Relaxed structures: CuZn

One point defect at a time was put into CuZn: Cu vacancy; Zn-on-Cu antisite; Cu-on-Zn antisite. The perfect cell has 32 atoms. Its lattice was held, and the atoms relaxed.

A neutral Cu vacancy in CuZn (R-3m), 32-atom cell, relaxed in PBEsol:
{"group": "R-3m", "cell": {"a": 10.458, "c": 12.511}, "sites": [["Cu", "9e", 0, 0.5, 0], ["Cu", "18f", 0, 0.2512, 0], ["Cu", "18h", 0.083, 0.1661, 0.6673], ["Zn", "3b", 0, 0, 0.5], ["Zn", "9d", 0, 0.5, 0.5], ["Zn", "18g", 0, 0.2508, 0.5], ["Zn", "18h", 0.0822, 0.1644, 0.1629]]}

A neutral Zn-on-Cu antisite in CuZn (R-3m), 32-atom cell, relaxed in PBEsol:
{"group": "R-3m", "cell": {"a": 10.458, "c": 12.511}, "sites": [["Cu", "9e", 0, 0.5, 0], ["Cu", "18f", 0, 0.2502, 0], ["Cu", "18h", 0.0836, 0.1671, 0.6661], ["Zn", "3a", 0, 0, 0], ["Zn", "3b", 0, 0, 0.5], ["Zn", "9d", 0, 0.5, 0.5], ["Zn", "18g", 0, 0.2499, 0.5], ["Zn", "18h", 0.0842, 0.1683, 0.1695]]}

A neutral Cu-on-Zn antisite in CuZn (R-3m), 32-atom cell, relaxed in PBEsol:
{"group": "R-3m", "cell": {"a": 10.458, "c": 12.511}, "sites": [["Cu", "3a", 0, 0, 0], ["Cu", "3b", 0, 0, 0.5], ["Cu", "9d", 0, 0.5, 0.5], ["Cu", "18g", 0, 0.2504, 0.5], ["Cu", "18h", 0.0828, 0.1656, 0.1669], ["Zn", "9e", 0, 0.5, 0], ["Zn", "18f", 0, 0.2465, 0], ["Zn", "18h", 0.0837, 0.1674, 0.6664]]}
